Relaxed structures: ZrNi2P2

Biaxial strain was applied to ZrNi2P2 in the (100) plane. Positive strain is tensile. The atoms and the rest of the lattice relaxed, so that the only stress is the imposed one.

ZrNi2P2 (I4/mmm), relaxed in optB86b-vdW (VASP):
{"group": "I4/mmm", "cell": {"a": 3.69, "c": 9.558}, "sites": [["Ni", "4d", 0, 0.5, 0.25], ["P", "4e", 0, 0, 0.382], ["Zr", "2a", 0, 0, 0]]}

ZrNi2P2 (I4/mmm), relaxed in MS-B86bl (VASP):
{"group": "I4/mmm", "cell": {"a": 3.699, "c": 9.41}, "sites": [["Ni", "4d", 0, 0.5, 0.25], ["P", "4e", 0, 0, 0.3815], ["Zr", "2a", 0, 0, 0]]}

ZrNi2P2 (I4/mmm), relaxed in r2SCAN+rVV10 (our DFT code):
{"group": "I4/mmm", "cell": {"a": 3.683, "c": 9.435}, "sites": [["Ni", "4d", 0, 0.5, 0.25], ["P", "4e", 0, 0, 0.3815], ["Zr", "2a", 0, 0, 0]]}

ZrNi2P2 (I4/mmm), relaxed in HSE06 (our DFT code):
{"group": "I4/mmm", "cell": {"a": 3.693, "c": 9.347}, "sites": [["Ni", "4d", 0, 0.5, 0.25], ["P", "4e", 0, 0, 0.3815], ["Zr", "2a", 0, 0, 0]]}

ZrNi2P2 (I4/mmm), relaxed in HSE12s (our DFT code):
{"group": "I4/mmm", "cell": {"a": 3.689, "c": 9.302}, "sites": [["Ni", "4d", 0, 0.5, 0.25], ["P", "4e", 0, 0, 0.3813], ["Zr", "2a", 0, 0, 0]]}

ZrNi2P2 (I4/mmm), -1% biaxial strain in the (100) plane, relaxed in r2SCAN (our DFT code):
{"group": "Immm", "cell": {"a": 3.655, "b": 3.721, "c": 9.364}, "sites": [["Ni", "4j", 0, 0.5, 0.2507], ["P", "4i", 0, 0, 0.3814], ["Zr", "2a", 0, 0, 0]]}

ZrNi2P2 (I4/mmm), -1% biaxial strain in the (100) plane, relaxed in PBEsol (our DFT code):
{"group": "Immm", "cell": {"a": 3.626, "b": 3.691, "c": 9.376}, "sites": [["Ni", "4j", 0, 0.5, 0.2509], ["P", "4i", 0, 0, 0.3818], ["Zr", "2a", 0, 0, 0]]}

ZrNi2P2 (I4/mmm), -1% biaxial strain in the (100) plane, relaxed in MS-B86bl (VASP):
{"group": "Immm", "cell": {"a": 3.662, "b": 3.726, "c": 9.316}, "sites": [["Ni", "4j", 0, 0.5, 0.2505], ["P", "4i", 0, 0, 0.3815], ["Zr", "2a", 0, 0, 0]]}

ZrNi2P2 (I4/mmm), -1% biaxial strain in the (100) plane, relaxed in r2SCAN+rVV10 (our DFT code):
{"group": "Immm", "cell": {"a": 3.646, "b": 3.712, "c": 9.341}, "sites": [["Ni", "4j", 0, 0.5, 0.2507], ["P", "4i", 0, 0, 0.3815], ["Zr", "2a", 0, 0, 0]]}

ZrNi2P2 (I4/mmm), -1% biaxial strain in the (100) plane, relaxed in HSE06 (our DFT code):
{"group": "Immm", "cell": {"a": 3.656, "b": 3.723, "c": 9.254}, "sites": [["Ni", "4j", 0, 0.5, 0.2506], ["P", "4i", 0, 0, 0.3813], ["Zr", "2a", 0, 0, 0]]}

ZrNi2P2 (I4/mmm), -0.5% biaxial strain in the (100) plane, relaxed in r2SCAN (our DFT code):
{"group": "Immm", "cell": {"a": 3.674, "b": 3.707, "c": 9.411}, "sites": [["Ni", "4j", 0, 0.5, 0.2504], ["P", "4i", 0, 0, 0.3814], ["Zr", "2a", 0, 0, 0]]}

ZrNi2P2 (I4/mmm), -0.5% biaxial strain in the (100) plane, relaxed in PBEsol (our DFT code):
{"group": "Immm", "cell": {"a": 3.644, "b": 3.677, "c": 9.424}, "sites": [["Ni", "4j", 0, 0.5, 0.2505], ["P", "4i", 0, 0, 0.3818], ["Zr", "2a", 0, 0, 0]]}

ZrNi2P2 (I4/mmm), -0.5% biaxial strain in the (100) plane, relaxed in MS-B86bl (VASP):
{"group": "Immm", "cell": {"a": 3.68, "b": 3.712, "c": 9.363}, "sites": [["Ni", "4j", 0, 0.5, 0.2502], ["P", "4i", 0, 0, 0.3815], ["Zr", "2a", 0, 0, 0]]}

ZrNi2P2 (I4/mmm), -0.5% biaxial strain in the (100) plane, relaxed in r2SCAN+rVV10 (our DFT code):
{"group": "Immm", "cell": {"a": 3.664, "b": 3.697, "c": 9.388}, "sites": [["Ni", "4j", 0, 0.5, 0.2504], ["P", "4i", 0, 0, 0.3815], ["Zr", "2a", 0, 0, 0]]}

ZrNi2P2 (I4/mmm), -0.5% biaxial strain in the (100) plane, relaxed in HSE06 (our DFT code):
{"group": "Immm", "cell": {"a": 3.675, "b": 3.708, "c": 9.3}, "sites": [["Ni", "4j", 0, 0.5, 0.2503], ["P", "4i", 0, 0, 0.3814], ["Zr", "2a", 0, 0, 0]]}

ZrNi2P2 (I4/mmm), +0.5% biaxial strain in the (100) plane, relaxed in r2SCAN (our DFT code):
{"group": "Immm", "cell": {"a": 3.678, "b": 3.711, "c": 9.505}, "sites": [["Ni", "4j", 0, 0.5, 0.2504], ["P", "4i", 0, 0, 0.3814], ["Zr", "2a", 0, 0, 0]]}

ZrNi2P2 (I4/mmm), +0.5% biaxial strain in the (100) plane, relaxed in PBEsol (our DFT code):
{"group": "Immm", "cell": {"a": 3.648, "b": 3.681, "c": 9.519}, "sites": [["Ni", "4j", 0, 0.5, 0.2505], ["P", "4i", 0, 0, 0.3817], ["Zr", "2a", 0, 0, 0]]}

ZrNi2P2 (I4/mmm), +0.5% biaxial strain in the (100) plane, relaxed in MS-B86bl (VASP):
{"group": "Immm", "cell": {"a": 3.685, "b": 3.717, "c": 9.457}, "sites": [["Ni", "4j", 0, 0.5, 0.2503], ["P", "4i", 0, 0, 0.3815], ["Zr", "2a", 0, 0, 0]]}

ZrNi2P2 (I4/mmm), +0.5% biaxial strain in the (100) plane, relaxed in r2SCAN+rVV10 (our DFT code):
{"group": "Immm", "cell": {"a": 3.669, "b": 3.701, "c": 9.483}, "sites": [["Ni", "4j", 0, 0.5, 0.2504], ["P", "4i", 0, 0, 0.3815], ["Zr", "2a", 0, 0, 0]]}

ZrNi2P2 (I4/mmm), +0.5% biaxial strain in the (100) plane, relaxed in HSE06 (our DFT code):
{"group": "Immm", "cell": {"a": 3.678, "b": 3.712, "c": 9.394}, "sites": [["Ni", "4j", 0, 0.5, 0.2503], ["P", "4i", 0, 0, 0.3817], ["Zr", "2a", 0, 0, 0]]}

ZrNi2P2 (I4/mmm), +1% biaxial strain in the (100) plane, relaxed in r2SCAN (our DFT code):
{"group": "Immm", "cell": {"a": 3.665, "b": 3.729, "c": 9.553}, "sites": [["Ni", "4j", 0, 0.5, 0.2507], ["P", "4i", 0, 0, 0.3813], ["Zr", "2a", 0, 0, 0]]}

ZrNi2P2 (I4/mmm), +1% biaxial strain in the (100) plane, relaxed in PBEsol (our DFT code):
{"group": "Immm", "cell": {"a": 3.634, "b": 3.699, "c": 9.566}, "sites": [["Ni", "4j", 0, 0.5, 0.2509], ["P", "4i", 0, 0, 0.3817], ["Zr", "2a", 0, 0, 0]]}

ZrNi2P2 (I4/mmm), +1% biaxial strain in the (100) plane, relaxed in optB86b-vdW (VASP):
{"group": "Immm", "cell": {"a": 3.661, "b": 3.727, "c": 9.652}, "sites": [["Ni", "4j", 0, 0.5, 0.2511], ["P", "4i", 0, 0, 0.3818], ["Zr", "2a", 0, 0, 0]]}

ZrNi2P2 (I4/mmm), +1% biaxial strain in the (100) plane, relaxed in MS-B86bl (VASP):
{"group": "Immm", "cell": {"a": 3.671, "b": 3.736, "c": 9.504}, "sites": [["Ni", "4j", 0, 0.5, 0.2507], ["P", "4i", 0, 0, 0.3815], ["Zr", "2a", 0, 0, 0]]}

ZrNi2P2 (I4/mmm), +1% biaxial strain in the (100) plane, relaxed in r2SCAN+rVV10 (our DFT code):
{"group": "Immm", "cell": {"a": 3.655, "b": 3.72, "c": 9.53}, "sites": [["Ni", "4j", 0, 0.5, 0.2508], ["P", "4i", 0, 0, 0.3815], ["Zr", "2a", 0, 0, 0]]}

ZrNi2P2 (I4/mmm), +1% biaxial strain in the (100) plane, relaxed in HSE06 (our DFT code):
{"group": "Immm", "cell": {"a": 3.664, "b": 3.73, "c": 9.44}, "sites": [["Ni", "4j", 0, 0.5, 0.2505], ["P", "4i", 0, 0, 0.3818], ["Zr", "2a", 0, 0, 0]]}

ZrNi2P2 (I4/mmm), +1% biaxial strain in the (100) plane, relaxed in HSE12s (our DFT code):
{"group": "Immm", "cell": {"a": 3.659, "b": 3.726, "c": 9.394}, "sites": [["Ni", "4j", 0, 0.5, 0.2505], ["P", "4i", 0, 0, 0.3816], ["Zr", "2a", 0, 0, 0]]}

ZrNi2P2 (I4/mmm), +1% biaxial strain in the (100) plane, other dimensions held, relaxed in r2SCAN (our DFT code):
{"group": "Immm", "cell": {"a": 3.692, "b": 3.729, "c": 9.553}, "sites": [["Ni", "4j", 0, 0.5, 0.2504], ["P", "4i", 0, 0, 0.381], ["Zr", "2a", 0, 0, 0]]}

ZrNi2P2 (I4/mmm), +1% biaxial strain in the (100) plane, other dimensions held, relaxed in PBEsol (our DFT code):
{"group": "Immm", "cell": {"a": 3.662, "b": 3.699, "c": 9.566}, "sites": [["Ni", "4j", 0, 0.5, 0.2505], ["P", "4i", 0, 0, 0.3813], ["Zr", "2a", 0, 0, 0]]}

ZrNi2P2 (I4/mmm), +1% biaxial strain in the (100) plane, other dimensions held, relaxed in MS-B86bl (VASP):
{"group": "Immm", "cell": {"a": 3.699, "b": 3.736, "c": 9.504}, "sites": [["Ni", "4j", 0, 0.5, 0.2503], ["P", "4i", 0, 0, 0.3812], ["Zr", "2a", 0, 0, 0]]}

ZrNi2P2 (I4/mmm), +1% biaxial strain in the (100) plane, other dimensions held, relaxed in r2SCAN+rVV10 (our DFT code):
{"group": "Immm", "cell": {"a": 3.683, "b": 3.72, "c": 9.53}, "sites": [["Ni", "4j", 0, 0.5, 0.2504], ["P", "4i", 0, 0, 0.3811], ["Zr", "2a", 0, 0, 0]]}

ZrNi2P2 (I4/mmm), +1% biaxial strain in the (100) plane, other dimensions held, relaxed in HSE06 (our DFT code):
{"group": "Immm", "cell": {"a": 3.693, "b": 3.73, "c": 9.44}, "sites": [["Ni", "4j", 0, 0.5, 0.2502], ["P", "4i", 0, 0, 0.3815], ["Zr", "2a", 0, 0, 0]]}
